Relaxed structures: W2MoO9

In W2MoO9, every W atom was replaced by Cr or Te. Each began in the structure of W2MoO9, and the atoms and the lattice relaxed within its symmetry.

Cr2MoO9 (Cmmm), held on the lattice of W2MoO9, spin-polarized, relaxed in PBEsol (VASP):
{"group": "Cmmm", "cell": {"a": 7.407, "b": 12.797, "c": 3.803}, "sites": [["Cr", "4e", 0.25, 0.25, 0], ["Mo", "2b", 0, 0.5, 0], ["O", "2c", 0, 0.5, 0.5], ["O", "4f", 0.25, 0.25, 0.5], ["O", "4i", 0, 0.2207, 0], ["O", "8p", 0.1745, 0.3872, 0]]}
